Relaxed structures: Ca2MnI6

In a sheet of Ca2MnI6, one Mn atom in 4 was replaced by Co, Cu or Ag. All runs used one cell of 36 atoms, in which the atoms and the in-plane lattice relaxed.

A sheet of Ca2MnI6, spin-polarized, relaxed in HSE06:
36
Lattice="7.6525 13.2545 0 -15.3049 0 0 0 0 16.5018" pbc="T T F"
I -10.053 0 6.536
I -2.4 0 6.536
I -6.452 2.079 6.536
I 1.2 2.079 6.536
I -10.278 4.548 6.536
I -2.626 4.548 6.536
I -6.227 6.627 6.536
I 1.426 6.627 6.536
I -2.626 8.706 6.536
I 5.026 8.706 6.536
I -6.452 11.176 6.536
I 1.2 11.176 6.536
Mn -7.652 0 8.251
Mn 0 0 8.251
Ca -11.479 2.209 8.251
Ca -3.826 2.209 8.251
Ca -7.652 4.418 8.251
Ca 0 4.418 8.251
Mn -3.826 6.627 8.251
Mn 3.826 6.627 8.251
Ca -7.652 8.836 8.251
Ca 0 8.836 8.251
Ca -3.826 11.045 8.251
Ca 3.826 11.045 8.251
I -12.904 0 9.966
I -5.252 0 9.966
I -8.853 2.079 9.966
I -1.2 2.079 9.966
I -5.026 4.548 9.966
I 2.626 4.548 9.966
I -9.078 6.627 9.966
I -1.426 6.627 9.966
I -5.026 8.706 9.966
I 2.626 8.706 9.966
I -1.2 11.176 9.966
I 6.452 11.176 9.966

Co substituting for Mn in a sheet of Ca2MnI6, 1 in 4, spin-polarized, relaxed in r2SCAN:
36
Lattice="7.6064 13.1746 0 -15.2127 0 0 0 0 16.5018" pbc="T T F"
I -9.994 0 6.524
I -6.405 2.065 6.527
I -10.222 4.514 6.527
I -2.61 4.52 6.524
I -6.192 6.595 6.527
I 1.414 6.579 6.527
I -2.615 8.66 6.527
I 4.997 8.655 6.524
I 1.202 11.109 6.527
I -2.307 0 6.571
I 1.153 1.998 6.571
I -6.453 11.177 6.571
Mn -7.606 0 8.251
Co 0 0 8.251
Ca -11.423 2.188 8.251
Ca -3.789 2.188 8.251
Ca -7.606 4.392 8.251
Ca 0 4.375 8.251
Mn -3.803 6.587 8.251
Mn 3.803 6.587 8.251
Ca -7.606 8.799 8.251
Ca 0 8.783 8.251
Ca -3.817 10.987 8.251
Ca 3.817 10.987 8.251
I -12.906 0 9.931
I -1.153 1.998 9.931
I 6.453 11.177 9.931
I -5.219 0 9.978
I -8.808 2.065 9.975
I -4.991 4.514 9.975
I 2.61 4.52 9.978
I -9.02 6.595 9.975
I -1.414 6.579 9.975
I -4.997 8.655 9.978
I 2.615 8.66 9.975
I -1.202 11.109 9.975

Co substituting for Mn in a sheet of Ca2MnI6, 1 in 4, spin-polarized, relaxed in PBEsol:
36
Lattice="7.4688 12.9364 0 -14.9376 0 0 0 0 16.5018" pbc="T T F"
I -9.792 0 6.538
I -6.301 2.014 6.537
I -10.043 4.45 6.537
I -2.573 4.456 6.538
I -6.062 6.472 6.537
I 1.406 6.464 6.537
I -2.574 8.486 6.537
I 4.896 8.48 6.538
I 1.168 10.922 6.537
I -2.253 0 6.601
I 1.126 1.951 6.601
I -6.342 10.986 6.601
Mn -7.469 0 8.251
Co 0 0 8.251
Ca -11.208 2.153 8.251
Ca -3.729 2.153 8.251
Ca -7.469 4.312 8.251
Ca 0 4.306 8.251
Mn -3.734 6.468 8.251
Mn 3.734 6.468 8.251
Ca -7.469 8.63 8.251
Ca 0 8.624 8.251
Ca -3.739 10.783 8.251
Ca 3.739 10.783 8.251
I -12.685 0 9.9
I -1.126 1.951 9.9
I 6.342 10.986 9.9
I -5.146 0 9.964
I -8.636 2.014 9.965
I -4.895 4.45 9.965
I 2.573 4.456 9.964
I -8.875 6.472 9.965
I -1.406 6.464 9.965
I -4.896 8.48 9.964
I 2.574 8.486 9.965
I -1.168 10.922 9.965

Co substituting for Mn in a sheet of Ca2MnI6, 1 in 4, spin-polarized, relaxed in r2SCAN+rVV10:
36
Lattice="7.5426 13.0641 0 -15.0851 0 0 0 0 16.5018" pbc="T T F"
I -9.908 0 6.518
I -6.354 2.05 6.518
I -10.133 4.478 6.518
I -2.589 4.484 6.518
I -6.141 6.537 6.518
I 1.402 6.527 6.518
I -2.591 8.586 6.518
I 4.954 8.58 6.518
I 1.189 11.014 6.518
I -2.304 0 6.572
I 1.152 1.995 6.572
I -6.391 11.069 6.572
Mn -7.543 0 8.251
Co 0 0 8.251
Ca -11.32 2.174 8.251
Ca -3.765 2.174 8.251
Ca 0 4.348 8.251
Ca -7.543 4.355 8.251
Mn -3.771 6.532 8.251
Mn 3.771 6.532 8.251
Ca -7.543 8.716 8.251
Ca 0 8.709 8.251
Ca -3.777 10.89 8.251
Ca 3.777 10.89 8.251
I -12.781 0 9.93
I -1.152 1.995 9.93
I 6.391 11.069 9.93
I -5.178 0 9.983
I -8.731 2.05 9.983
I -4.952 4.478 9.983
I 2.589 4.484 9.983
I -8.944 6.537 9.983
I -1.402 6.527 9.983
I -4.954 8.58 9.983
I 2.591 8.586 9.983
I -1.189 11.014 9.983

Co substituting for Mn in a sheet of Ca2MnI6, 1 in 4, spin-polarized, relaxed in HSE06:
36
Lattice="7.6422 13.2366 0 -15.2843 0 0 0 0 16.5018" pbc="T T F"
I -10.038 0 6.534
I -6.438 2.076 6.534
I -10.268 4.538 6.534
I -2.623 4.544 6.534
I -6.221 6.623 6.534
I 1.421 6.613 6.534
I -2.626 8.699 6.534
I 5.019 8.693 6.534
I 1.204 11.161 6.534
I -2.333 0 6.582
I 1.167 2.021 6.582
I -6.476 11.216 6.582
Mn -7.642 0 8.251
Co 0 0 8.251
Ca -11.471 2.202 8.251
Ca -3.813 2.202 8.251
Ca -7.642 4.412 8.251
Ca 0 4.403 8.251
Mn -3.821 6.618 8.251
Mn 3.821 6.618 8.251
Ca -7.642 8.833 8.251
Ca 0 8.824 8.251
Ca -3.829 11.035 8.251
Ca 3.829 11.035 8.251
I -12.951 0 9.919
I -1.167 2.021 9.919
I 6.476 11.216 9.919
I -5.247 0 9.968
I -8.846 2.076 9.968
I -5.016 4.538 9.968
I 2.623 4.544 9.968
I -9.064 6.623 9.968
I -1.421 6.613 9.968
I -5.019 8.693 9.968
I 2.626 8.699 9.968
I -1.204 11.161 9.968

Cu substituting for Mn in a sheet of Ca2MnI6, 1 in 4, spin-polarized, relaxed in r2SCAN:
36
Lattice="7.6089 13.179 0 -15.2178 0 0 0 0 16.5018" pbc="T T F"
I -9.993 0 6.525
I -6.407 2.066 6.526
I -10.224 4.516 6.526
I -2.612 4.524 6.525
I -6.195 6.597 6.526
I 1.414 6.582 6.526
I -2.616 8.663 6.526
I 4.997 8.655 6.525
I 1.201 11.113 6.526
I -2.316 0 6.572
I 1.158 2.006 6.572
I -6.451 11.173 6.572
Mn -7.609 0 8.251
Cu 0 0 8.251
Ca -11.424 2.19 8.251
Ca -3.793 2.19 8.251
Ca -7.609 4.393 8.251
Ca 0 4.38 8.251
Mn -3.804 6.589 8.251
Mn 3.804 6.589 8.251
Ca -7.609 8.799 8.251
Ca 0 8.786 8.251
Ca -3.816 10.989 8.251
Ca 3.816 10.989 8.251
I -12.901 0 9.93
I -1.158 2.006 9.93
I 6.451 11.173 9.93
I -5.224 0 9.977
I -8.81 2.066 9.976
I -4.993 4.516 9.976
I 2.612 4.524 9.977
I -9.023 6.597 9.976
I -1.414 6.582 9.976
I -4.997 8.655 9.977
I 2.616 8.663 9.976
I -1.201 11.113 9.976

Cu substituting for Mn in a sheet of Ca2MnI6, 1 in 4, spin-polarized, relaxed in PBEsol:
36
Lattice="7.4632 12.9267 0 -14.9264 0 0 0 0 16.5018" pbc="T T F"
I -9.775 0 6.539
I -6.294 2.012 6.538
I -10.037 4.445 6.538
I -2.575 4.461 6.539
I -6.058 6.47 6.538
I 1.405 6.457 6.538
I -2.574 8.482 6.538
I 4.888 8.466 6.539
I 1.169 10.915 6.538
I -2.264 0 6.58
I 1.132 1.96 6.58
I -6.331 10.966 6.58
Mn -7.463 0 8.251
Cu 0 0 8.251
Ca -11.208 2.147 8.251
Ca -3.718 2.147 8.251
Ca -7.463 4.309 8.251
Ca 0 4.293 8.251
Mn -3.732 6.463 8.251
Mn 3.732 6.463 8.251
Ca -7.463 8.633 8.251
Ca 0 8.618 8.251
Ca -3.745 10.78 8.251
Ca 3.745 10.78 8.251
I -12.663 0 9.921
I -1.132 1.96 9.921
I 6.331 10.966 9.921
I -5.151 0 9.963
I -8.632 2.012 9.964
I -4.889 4.445 9.964
I 2.575 4.461 9.963
I -8.868 6.47 9.964
I -1.405 6.457 9.964
I -4.888 8.466 9.963
I 2.574 8.482 9.964
I -1.169 10.915 9.964

Cu substituting for Mn in a sheet of Ca2MnI6, 1 in 4, spin-polarized, relaxed in r2SCAN+rVV10:
36
Lattice="7.536 13.0527 0 -15.0719 0 0 0 0 16.5018" pbc="T T F"
I -9.898 0 6.517
I -6.345 2.048 6.518
I -10.126 4.471 6.518
I -2.587 4.48 6.517
I -6.137 6.534 6.518
I 1.399 6.519 6.518
I -2.59 8.581 6.518
I 4.949 8.572 6.517
I 1.191 11.005 6.518
I -2.295 0 6.565
I 1.147 1.987 6.565
I -6.389 11.065 6.565
Mn -7.536 0 8.251
Cu 0 0 8.251
Ca -11.315 2.169 8.251
Ca -3.757 2.169 8.251
Ca 0 4.338 8.251
Ca -7.536 4.351 8.251
Mn -3.768 6.526 8.251
Mn 3.768 6.526 8.251
Ca -7.536 8.715 8.251
Ca 0 8.702 8.251
Ca -3.779 10.884 8.251
Ca 3.779 10.884 8.251
I -12.777 0 9.937
I -1.147 1.987 9.937
I 6.389 11.065 9.937
I -5.174 0 9.985
I -8.727 2.048 9.984
I -4.946 4.471 9.984
I 2.587 4.48 9.985
I -8.935 6.534 9.984
I -1.399 6.519 9.984
I -4.949 8.572 9.985
I 2.59 8.581 9.984
I -1.191 11.005 9.984

Ag substituting for Mn in a sheet of Ca2MnI6, 1 in 4, spin-polarized, relaxed in r2SCAN:
36
Lattice="7.6278 13.2118 0 -15.2557 0 0 0 0 16.5018" pbc="T T F"
I -10.017 0 6.53
I -2.436 0 6.503
I -6.433 2.073 6.528
I 1.218 2.11 6.503
I -10.244 4.535 6.528
I -2.619 4.537 6.53
I -6.207 6.604 6.528
I 1.421 6.607 6.528
I -2.616 8.677 6.528
I 5.009 8.675 6.53
I -6.41 11.102 6.503
I 1.195 11.139 6.528
Mn -7.628 0 8.251
Ag 0 0 8.251
Ca -11.442 2.202 8.251
Ca -3.814 2.202 8.251
Ca -7.628 4.404 8.251
Ca 0 4.404 8.251
Mn -3.814 6.606 8.251
Mn 3.814 6.606 8.251
Ca -7.628 8.808 8.251
Ca 0 8.808 8.251
Ca -3.814 11.01 8.251
Ca 3.814 11.01 8.251
I -12.819 0 9.999
I -5.239 0 9.972
I -8.823 2.073 9.974
I -1.218 2.11 9.999
I -5.012 4.535 9.974
I 2.619 4.537 9.972
I -9.049 6.604 9.974
I -1.421 6.607 9.974
I -5.009 8.675 9.972
I 2.616 8.677 9.974
I -1.195 11.139 9.974
I 6.41 11.102 9.999

Ag substituting for Mn in a sheet of Ca2MnI6, 1 in 4, spin-polarized, relaxed in PBEsol:
36
Lattice="7.4696 12.9377 0 -14.9392 0 0 0 0 16.5018" pbc="T T F"
I -2.411 0 6.477
I -6.305 2.009 6.549
I 1.206 2.088 6.477
I -10.046 4.456 6.549
I -6.057 6.473 6.549
I 1.412 6.465 6.549
I -2.577 8.482 6.549
I -6.264 10.849 6.477
I 1.165 10.928 6.549
I -9.746 0 6.552
I -2.597 4.498 6.552
I 4.873 8.44 6.552
Mn -7.47 0 8.251
Ag 0 0 8.251
Ca -11.238 2.137 8.251
Ca -3.701 2.137 8.251
Ca -7.47 4.313 8.251
Ca 0 4.273 8.251
Mn -3.735 6.469 8.251
Mn 3.735 6.469 8.251
Ca 0 8.625 8.251
Ca -7.47 8.664 8.251
Ca -3.769 10.801 8.251
Ca 3.769 10.801 8.251
I -12.528 0 10.025
I -5.194 0 9.95
I -8.634 2.009 9.952
I -1.206 2.088 10.025
I -4.893 4.456 9.952
I 2.597 4.498 9.95
I -8.882 6.473 9.952
I -1.412 6.465 9.952
I -4.873 8.44 9.95
I 2.577 8.482 9.952
I 6.264 10.849 10.025
I -1.164 10.928 9.952

Ag substituting for Mn in a sheet of Ca2MnI6, 1 in 4, spin-polarized, relaxed in r2SCAN+rVV10:
36
Lattice="7.5503 13.0774 0 -15.1005 0 0 0 0 16.5018" pbc="T T F"
I -9.917 0 6.52
I -2.408 0 6.493
I -6.365 2.053 6.52
I 1.204 2.086 6.493
I -10.14 4.486 6.52
I -2.592 4.489 6.52
I -6.145 6.539 6.52
I 1.405 6.539 6.52
I -2.59 8.591 6.52
I 4.959 8.589 6.52
I -6.346 10.992 6.493
I 1.185 11.025 6.52
Mn -7.55 0 8.251
Ag 0 0 8.251
Ca -11.328 2.178 8.251
Ca -3.773 2.178 8.251
Ca -7.55 4.359 8.251
Ca 0 4.356 8.251
Mn -3.775 6.539 8.251
Mn 3.775 6.539 8.251
Ca -7.55 8.721 8.251
Ca 0 8.718 8.251
Ca -3.777 10.899 8.251
Ca 3.777 10.899 8.251
I -12.692 0 10.009
I -5.183 0 9.982
I -8.735 2.053 9.982
I -1.204 2.086 10.009
I -4.96 4.486 9.982
I 2.592 4.489 9.982
I -8.955 6.539 9.982
I -1.405 6.539 9.982
I -4.959 8.589 9.982
I 2.59 8.591 9.982
I -1.185 11.025 9.982
I 6.346 10.992 10.009
